Crystal record: TaMo4CN4 (P-6m2)

This crystal was derived from TaNb4CN4 (P-6m2; itself made from NbN by substitution) by replacing Nb by Mo.

GPAW relaxed the cell in PBE, with GPAW's PBE PAW data sets, plane waves to 850 eV, Gaussian smearing of 0.1 eV. A copy was also relaxed with the machine-learned potential PET-OMAD-S.

Computing times, on virtual CPUs of a shared server
Method | k-points | One run
PBE (GPAW) | 12×12×2 | 2.2 min on 6 CPUs
PET-OMAD-S | n/a | under 1 s on 1 CPU
One run is the wall time to compute the 10-atom cell from scratch, at fixed geometry with those k-points, plus any analysis of its bands, orbitals and charges, which differs between methods.

The density of states is a broadened average over interpolated bands, and can be 20% or more from the value at the Fermi level itself. The formation energy's elemental references include diamond-cubic C.

data_TaMo4CN4
_symmetry_space_group_name_H-M 'P-6m2'
_symmetry_Int_Tables_number 187
_cell_length_a 2.899
_cell_length_b 2.899
_cell_length_c 14.221
_cell_angle_alpha 90
_cell_angle_beta 90
_cell_angle_gamma 120
loop_
_atom_site_label
_atom_site_fract_x
_atom_site_fract_y
_atom_site_fract_z
C1 0.6667 0.3333 0
N1 0.6667 0.3333 0.1998
N2 0.6667 0.3333 0.3989
Mo1 0 0 0.0989
Mo2 0 0 0.298
Ta1 0 0 0.5

At 0 K, PET-OMAD-S finds no imaginary vibration in a supercell of 40 atoms.

Property | Method and value
Formation energy (eV/atom) | PBE gives −0.473, PET-OMAD-S gives −0.655
Volume per atom (Å³) | PBE gives 10.35, PET-OMAD-S gives 10.09
Bulk modulus (GPa) | PET-OMAD-S gives 330
Density of states at E_F (states/eV per atom) | PBE gives 0.42

It has no band gap in PBE, and the states at the Fermi level are mainly Mo d.